Relaxed structures: TaW2Mo2N5

One point defect at a time was put into TaW2Mo2N5: Mo vacancy (site 1 of 2); Mo vacancy (site 2 of 2); W vacancy (site 1 of 2). The perfect cell has 40 atoms. Its lattice was held, and the atoms relaxed.

A neutral Mo vacancy (site 1 of 2) in TaW2Mo2N5 (P3m1), 40-atom cell, relaxed in PBE:
{"group": "P3m1", "cell": {"a": 5.786, "c": 14.358}, "sites": [["Mo", "1c", "2/3", "1/3", 0.7101], ["Mo", "3d", 0.1663, 0.3326, 0.8991], ["Mo", "3d", 0.1689, 0.3378, 0.7031], ["N", "1a", 0, 0, 0.195], ["N", "1a", 0, 0, 0.3966], ["N", "1a", 0, 0, 0.6044], ["N", "1a", 0, 0, 0.8066], ["N", "1a", 0, 0, 0.9953], ["N", "3d", 0.0004, 0.5002, 0.602], ["N", "3d", 0.0005, 0.5002, 0.399], ["N", "3d", 0.0037, 0.5018, 0.0031], ["N", "3d", 0.0041, 0.5021, 0.7978], ["N", "3d", 0.5012, 0.0025, 0.1985], ["Ta", "1c", "2/3", "1/3", 0.5032], ["Ta", "3d", 0.1673, 0.3346, 0.502], ["W", "1c", "2/3", "1/3", 0.0896], ["W", "1c", "2/3", "1/3", 0.2966], ["W", "3d", 0.1687, 0.3374, 0.2986], ["W", "3d", 0.1688, 0.3377, 0.0979]]}

A neutral Mo vacancy (site 2 of 2) in TaW2Mo2N5 (P3m1), 40-atom cell, relaxed in PBE:
{"group": "P3m1", "cell": {"a": 5.786, "c": 14.358}, "sites": [["Mo", "1c", "2/3", "1/3", 0.8882], ["Mo", "3d", 0.1663, 0.3326, 0.7016], ["Mo", "3d", 0.17, 0.34, 0.8984], ["N", "1a", 0, 0, 0.1966], ["N", "1a", 0, 0, 0.3968], ["N", "1a", 0, 0, 0.6058], ["N", "1a", 0, 0, 0.7928], ["N", "1a", 0, 0, 0.9949], ["N", "3d", 0.0003, 0.5002, 0.2025], ["N", "3d", 0.0048, 0.5024, 0.802], ["N", "3d", 0.008, 0.504, 0.6], ["N", "3d", 0.5005, 0.0011, 0.3994], ["N", "3d", 0.5009, 0.0018, 0.0009], ["Ta", "1c", "2/3", "1/3", 0.5105], ["Ta", "3d", 0.1688, 0.3377, 0.5024], ["W", "1c", "2/3", "1/3", 0.0937], ["W", "1c", "2/3", "1/3", 0.3004], ["W", "3d", 0.1682, 0.3365, 0.3003], ["W", "3d", 0.1693, 0.3386, 0.0986]]}

A neutral W vacancy (site 1 of 2) in TaW2Mo2N5 (P3m1), 40-atom cell, relaxed in PBE:
{"group": "P3m1", "cell": {"a": 5.786, "c": 14.358}, "sites": [["Mo", "1c", "2/3", "1/3", 0.7012], ["Mo", "1c", "2/3", "1/3", 0.9069], ["Mo", "3d", 0.1683, 0.3366, 0.6993], ["Mo", "3d", 0.1704, 0.3409, 0.8976], ["N", "1a", 0, 0, 0.0109], ["N", "1a", 0, 0, 0.205], ["N", "1a", 0, 0, 0.3931], ["N", "1a", 0, 0, 0.6019], ["N", "1a", 0, 0, 0.8036], ["N", "3d", 0.0017, 0.5008, 0.7952], ["N", "3d", 0.0036, 0.5018, 0.1978], ["N", "3d", 0.0083, 0.5042, 0.3988], ["N", "3d", 0.5007, 0.0013, 0.5984], ["N", "3d", 0.5018, 0.0036, 0.006], ["Ta", "1c", "2/3", "1/3", 0.4921], ["Ta", "3d", 0.1692, 0.3384, 0.4991], ["W", "1c", "2/3", "1/3", 0.1093], ["W", "3d", 0.1667, 0.3334, 0.2994], ["W", "3d", 0.1687, 0.3374, 0.1007]]}
